Computed properties of LiSbSe2 (Pmmn)

LiSbSe2 was built from LiSbSe2 (I41/amd) by rearranging the Li and Sb atoms into a pattern of space group Pmmn.

Structure relaxed by r2SCAN in our DFT code. Also run on that structure: the hybrid HSE06@PBE (GPAW). Relaxed separately: PBE (our DFT code) and the machine-learned potential MACE-MPA-0.

Computing times, on virtual CPUs of a shared Intel Xeon (Granite Rapids) server
Method | k-points | One run
r2SCAN (our DFT code) | 6×5×3 | 95 s on 1 CPU
r2SCAN (VASP) | 6×5×3 | not given
PBE (our DFT code) | 6×5×3 | 44 s on 1 CPU
revTPSS (VASP) | 6×5×3 | not given
HSE06@PBE (GPAW) | 4×3×2 | not given
MACE-MPA-0 | n/a | under 1 s on 1 CPU
One run is the wall time to compute the 8-atom cell from scratch, at fixed geometry with those k-points, plus any analysis of its bands, orbitals and charges, which differs between methods.

A machine-learned potential finds that this structure, once disturbed, distorts and gains at least 7 meV per atom.

Property | Method and value
Band gap (eV) | r2SCAN gives 0.38, HSE06@PBE gives 0.57, PBE gives 0.30
Formation energy (eV/atom) | r2SCAN gives −0.705, PBE gives −0.634, MACE-MPA-0 gives −0.638
Volume per atom (Å³) | r2SCAN gives 23.42, PBE gives 23.77, MACE-MPA-0 gives 23.79
Bulk modulus (GPa) | MACE-MPA-0 gives 31
Harmonic-mean electron mass (m_e) | PBE gives 0.050

In r2SCAN the gap is nearly direct; the valence edge is mainly Se p and Sb s; the conduction edge is mainly Sb p.

At 0 K, MACE-MPA-0 finds no imaginary vibration in a supercell of 32 atoms.

The crystal is orthorhombic (Pmmn). Its primitive cell in extended XYZ format, in Å:
8
Lattice="-2.854 2.854 0 0 0 5.6383 5.8226 5.8226 0" pbc="T T T"
Li 0.144 2.998 2.819
Li 5.707 5.707 0
Sb 3.087 5.941 2.819
Sb 2.764 2.764 0
Se 0.021 2.875 0
Se 2.985 5.838 0
Se 0.007 0.007 2.819
Se 2.867 2.867 2.819

Li has 6 Se at 2.73 to 2.99 Å; Sb has 6 Se at 2.75 to 3.08 Å.